HfTa2Nb2C5 (P-1)

This crystal was built from HfTa2Nb2C5 (Cm; itself made from TaC by substitution) by rearranging the Nb and Hf atoms into a pattern of space group P-1.

We optimised the atoms and lattice with plane-wave PBEsol, keeping the symmetry. For comparison we relaxed it with the machine-learned potential PET-OMAD-S.

Computing times, on virtual CPUs of a shared Intel Xeon (Granite Rapids) server
Method | k-points | One run
PBEsol | 6×6×4 | 3.5 min on 2 CPUs
r2SCAN+SOC | 6×6×4 | 10 min on 6 CPUs
PET-OMAD-S | n/a | under 1 s on 1 CPU
One run is the wall time to compute the 20-atom cell from scratch, at fixed geometry with those k-points, plus any analysis of its bands, orbitals and charges, which differs between methods.

The density of states is a broadened average over interpolated bands, and can be 20% or more from the value at the Fermi level itself. The formation energy's elemental references include diamond-cubic C. The k-mesh alone can make changes of about 3% in the density of states, so its trend here is hardly resolved.

data_HfTa2Nb2C5
_symmetry_space_group_name_H-M 'P-1'
_symmetry_Int_Tables_number 2
_cell_length_a 5.479
_cell_length_b 5.481
_cell_length_c 8.368
_cell_angle_alpha 102.61
_cell_angle_beta 109.08
_cell_angle_gamma 99.58
loop_
_atom_site_label
_atom_site_fract_x
_atom_site_fract_y
_atom_site_fract_z
C1 0.0967 0.7983 0.0989
C2 0.1004 0.2941 0.6023
C3 0.7027 0.1017 0.1986
C4 0.2943 0.3984 0.2967
C5 0.5 0.5 0
C6 0.5 0 0.5
Nb1 0.2996 0.1475 0.0493
Hf1 0.6993 0.3505 0.4488
Nb2 0.4971 0.7482 0.2453
Ta1 0.0992 0.0489 0.347
Ta2 0.8989 0.4493 0.1473

At 0 K, PET-OMAD-S finds no imaginary vibration in a supercell of 80 atoms.

Property | PBEsol | PET-OMAD-S
Formation energy (eV/atom) | −0.743 | −0.756
Volume per atom (Å³) | 11.20 | 11.20
Bulk modulus (GPa) | n/a | 278
Density of states within 0.4 eV of E_F (states/eV per atom) | 0.31 | n/a

It has no band gap in PBEsol, and the states at the Fermi level are mainly Nb d, C p and Ta d.